Sn4Zn4Te3Se5 (Cm)

This crystal was modelled from SnZnSe2 (Pmn21; itself made from InS by substitution) by replacing 37.5% of the Se by Te in an ordered pattern, then rearranging the Te and Se atoms into a pattern of space group P1.

How was it computed?
We optimised the atoms and lattice with plane-wave r2SCAN+rVV10 in VASP, keeping the symmetry. For comparison we relaxed it with rev-vdW-DF2 (VASP).

Computing times, on virtual CPUs of a shared AMD EPYC server
Method | k-points | One run
r2SCAN+rVV10 (VASP) | 5×5×3 | 7.9 min on 16 CPUs
rev-vdW-DF2 (VASP) | 5×5×3 | 3.5 min on 16 CPUs
HSE06 (VASP) | 6×6×4 | 6.7 h on 16 CPUs
One run is the wall time to compute the 16-atom cell from scratch, at fixed geometry with those k-points, plus any analysis of its bands, orbitals and charges, which differs between methods. HSE06 (VASP) takes its exact exchange from every second k-point along each axis.

The cell's proportions changed by 42% as it relaxed. The density of states is a broadened average over interpolated bands, and can be 20% or more from the value at the Fermi level itself.

What does the calculation predict?
Property | r2SCAN+rVV10 | rev-vdW-DF2
Formation energy (eV/atom) | −0.402 | −0.362
Volume per atom (Å³) | 28.38 | 28.54
Density of states within 0.4 eV of E_F (states/eV per atom) | 0.10 | 0.13

It has no band gap in r2SCAN+rVV10. It has none in HSE06 either.

Where are the atoms?
The crystal is monoclinic (Cm). Its primitive cell in extended XYZ format, in Å:
16
Lattice="-4.2353 -0.7436 -4.2996 4.2487 0.7468 -4.3143 -2.1265 -12.8027 0.0088" pbc="T T T"
Zn -1.107 -6.377 -8.079
Zn -1.119 -6.361 -3.711
Zn 1.035 -6.001 -5.905
Zn -3.27 -6.738 -5.895
Te 1.817 -10.475 -3.776
Te -0.847 -7.931 -5.891
Te -1.802 -2.186 -1.644
Se -2.398 -11.478 -3.75
Se -0.884 -7.709 -1.593
Se -1.852 -1.83 -5.957
Se -3.475 -5.412 -3.738
Se 0.776 -4.671 -3.754
Sn 0.246 -1.382 -3.801
Sn 0.145 -1.401 -7.998
Sn -0.11 -11.261 -6.042
Sn -4.482 -11.932 -5.919